V2ZrPd4Ge2Si2 (Immm)

V2ZrPd4Ge2Si2 was derived from Hf2ZrNi4Ge2Si2 (Immm) by replacing Ni by Pd, then replacing Hf by V.

How was it computed?
Our DFT code relaxed the cell in PBEsol, with our DFT code's soft PAW datasets, plane waves to 420 eV, Gaussian smearing of 0.1 eV. That geometry also served for TM (VASP). A copy was also relaxed with the hybrid HSE06 (our DFT code) and the machine-learned potential PET-OMat-S.

Computing times, on virtual CPUs of a shared AMD EPYC server
Method | k-points | One run
PBEsol (our DFT code) | 8×8×8 | 2.9 min on 2 CPUs
TM (VASP) | 8×8×8 | not given
r2SCAN (our DFT code) | 8×8×8 | 93 s on 2 CPUs
HSE06 (our DFT code) | 8×8×8 | 3.5 min on 16 CPUs
PET-OMat-S | n/a | under 1 s on 1 CPU
One run is the wall time to compute the 11-atom cell from scratch, at fixed geometry with those k-points, plus any analysis of its bands, orbitals and charges, which differs between methods.

HSE06 tends to make a metal's bands too wide and its moments too large, so a GGA is often nearer to measurement. TM is Tao and Mo's meta-GGA, which comes from an expansion of the density matrix. The density of states is a broadened average over interpolated bands, and can be 20% or more from the value at the Fermi level itself. Bulk V2ZrPd4Ge2Si2 was computed with parallel spins. At its relaxed geometry under PBEsol, the lower of two antiparallel starts ends within 15 meV per magnetic atom, so the true order is left open.

Where are the atoms?
data_V2ZrPd4Ge2Si2
_symmetry_space_group_name_H-M 'Immm'
_symmetry_Int_Tables_number 71
_cell_length_a 3.72
_cell_length_b 6.948
_cell_length_c 12.773
_cell_angle_alpha 90
_cell_angle_beta 90
_cell_angle_gamma 90
loop_
_atom_site_label
_atom_site_fract_x
_atom_site_fract_y
_atom_site_fract_z
Si1 0.5 0 0.2314
Pd1 0 0.1966 0.1752
Ge1 0 0.318 0
Zr1 0.5 0 0
V1 0 0 0.3856

What does the calculation predict?
Property | Method and value
Formation energy (eV/atom) | PBEsol gives −0.589, PET-OMat-S gives −0.540
Spin moment per atom (μB) | PBEsol gives 0.24, HSE06 gives 0.47, TM gives 0.26
Volume per atom (Å³) | PBEsol gives 15.00, PET-OMat-S gives 15.58
Bulk modulus (GPa) | PET-OMat-S gives 133
Density of states within 0.4 eV of E_F (states/eV per atom) | PBEsol gives 0.74, HSE06 gives 0.35, TM gives 0.63

It has no band gap in PBEsol. It has none in HSE06 either.

What is known of its stability?
At 0 K, PET-OMat-S finds no imaginary vibration in a supercell of 22 atoms.